Relaxed structures: Ca4Sb2O

Biaxial strain was applied to Ca4Sb2O in the (001) plane. Positive strain is tensile. The atoms and the rest of the lattice relaxed, so that the only stress is the imposed one.

Ca4Sb2O (I4/mmm), relaxed in PBE+D4 (CP2K):
{"group": "I4/mmm", "cell": {"a": 4.682, "c": 16.262}, "sites": [["Ca", "4c", 0, 0.5, 0], ["Ca", "4e", 0, 0, 0.3341], ["O", "2b", 0, 0, 0.5], ["Sb", "4e", 0, 0, 0.1396]]}

Ca4Sb2O (I4/mmm), -1% biaxial strain in the (001) plane, relaxed in PBEsol (VASP):
{"group": "I4/mmm", "cell": {"a": 4.603, "c": 16.236}, "sites": [["Ca", "4c", 0, 0.5, 0], ["Ca", "4e", 0, 0, 0.3344], ["O", "2b", 0, 0, 0.5], ["Sb", "4e", 0, 0, 0.1397]]}

Ca4Sb2O (I4/mmm), -1% biaxial strain in the (001) plane, relaxed in r2SCAN (VASP):
{"group": "I4/mmm", "cell": {"a": 4.651, "c": 16.408}, "sites": [["Ca", "4c", 0, 0.5, 0], ["Ca", "4e", 0, 0, 0.3341], ["O", "2b", 0, 0, 0.5], ["Sb", "4e", 0, 0, 0.1393]]}

Ca4Sb2O (I4/mmm), -1% biaxial strain in the (001) plane, relaxed in PBE+D4 (CP2K):
{"group": "I4/mmm", "cell": {"a": 4.636, "c": 16.351}, "sites": [["Ca", "4c", 0, 0.5, 0], ["Ca", "4e", 0, 0, 0.3334], ["O", "2b", 0, 0, 0.5], ["Sb", "4e", 0, 0, 0.1398]]}

Ca4Sb2O (I4/mmm), -2% biaxial strain in the (001) plane, relaxed in PBEsol (VASP):
{"group": "I4/mmm", "cell": {"a": 4.556, "c": 16.336}, "sites": [["Ca", "4c", 0, 0.5, 0], ["Ca", "4e", 0, 0, 0.3336], ["O", "2b", 0, 0, 0.5], ["Sb", "4e", 0, 0, 0.1398]]}

Ca4Sb2O (I4/mmm), -2% biaxial strain in the (001) plane, relaxed in r2SCAN (VASP):
{"group": "I4/mmm", "cell": {"a": 4.604, "c": 16.51}, "sites": [["Ca", "4c", 0, 0.5, 0], ["Ca", "4e", 0, 0, 0.3334], ["O", "2b", 0, 0, 0.5], ["Sb", "4e", 0, 0, 0.1394]]}

Ca4Sb2O (I4/mmm), -2% biaxial strain in the (001) plane, relaxed in PBE+D4 (CP2K):
{"group": "I4/mmm", "cell": {"a": 4.589, "c": 16.445}, "sites": [["Ca", "4c", 0, 0.5, 0], ["Ca", "4e", 0, 0, 0.3327], ["O", "2b", 0, 0, 0.5], ["Sb", "4e", 0, 0, 0.1399]]}

Ca4Sb2O (I4/mmm), -3% biaxial strain in the (001) plane, relaxed in PBEsol (VASP):
{"group": "I4/mmm", "cell": {"a": 4.51, "c": 16.441}, "sites": [["Ca", "4c", 0, 0.5, 0], ["Ca", "4e", 0, 0, 0.3328], ["O", "2b", 0, 0, 0.5], ["Sb", "4e", 0, 0, 0.1398]]}

Ca4Sb2O (I4/mmm), -3% biaxial strain in the (001) plane, relaxed in PBE (GPAW):
{"group": "I4/mmm", "cell": {"a": 4.569, "c": 16.699}, "sites": [["Ca", "4c", 0, 0.5, 0], ["Ca", "4e", 0, 0, 0.3321], ["O", "2b", 0, 0, 0.5], ["Sb", "4e", 0, 0, 0.1397]]}

Ca4Sb2O (I4/mmm), -3% biaxial strain in the (001) plane, relaxed in r2SCAN (VASP):
{"group": "I4/mmm", "cell": {"a": 4.557, "c": 16.614}, "sites": [["Ca", "4c", 0, 0.5, 0], ["Ca", "4e", 0, 0, 0.3326], ["O", "2b", 0, 0, 0.5], ["Sb", "4e", 0, 0, 0.1395]]}

Ca4Sb2O (I4/mmm), -3% biaxial strain in the (001) plane, relaxed in PBE+D4 (CP2K):
{"group": "I4/mmm", "cell": {"a": 4.543, "c": 16.541}, "sites": [["Ca", "4c", 0, 0.5, 0], ["Ca", "4e", 0, 0, 0.332], ["O", "2b", 0, 0, 0.5], ["Sb", "4e", 0, 0, 0.1399]]}

Ca4Sb2O (I4/mmm), -3% biaxial strain in the (001) plane, other dimensions held, relaxed in PBEsol (VASP):
{"group": "I4/mmm", "cell": {"a": 4.51, "c": 16.138}, "sites": [["Ca", "4c", 0, 0.5, 0], ["Ca", "4e", 0, 0, 0.3336], ["O", "2b", 0, 0, 0.5], ["Sb", "4e", 0, 0, 0.1403]]}

Ca4Sb2O (I4/mmm), -3% biaxial strain in the (001) plane, other dimensions held, relaxed in r2SCAN (VASP):
{"group": "I4/mmm", "cell": {"a": 4.557, "c": 16.296}, "sites": [["Ca", "4c", 0, 0.5, 0], ["Ca", "4e", 0, 0, 0.3333], ["O", "2b", 0, 0, 0.5], ["Sb", "4e", 0, 0, 0.1399]]}

Ca4Sb2O (I4/mmm), -3% biaxial strain in the (001) plane, other dimensions held, relaxed in PBE+D4 (CP2K):
{"group": "I4/mmm", "cell": {"a": 4.543, "c": 16.253}, "sites": [["Ca", "4c", 0, 0.5, 0], ["Ca", "4e", 0, 0, 0.3327], ["O", "2b", 0, 0, 0.5], ["Sb", "4e", 0, 0, 0.1403]]}
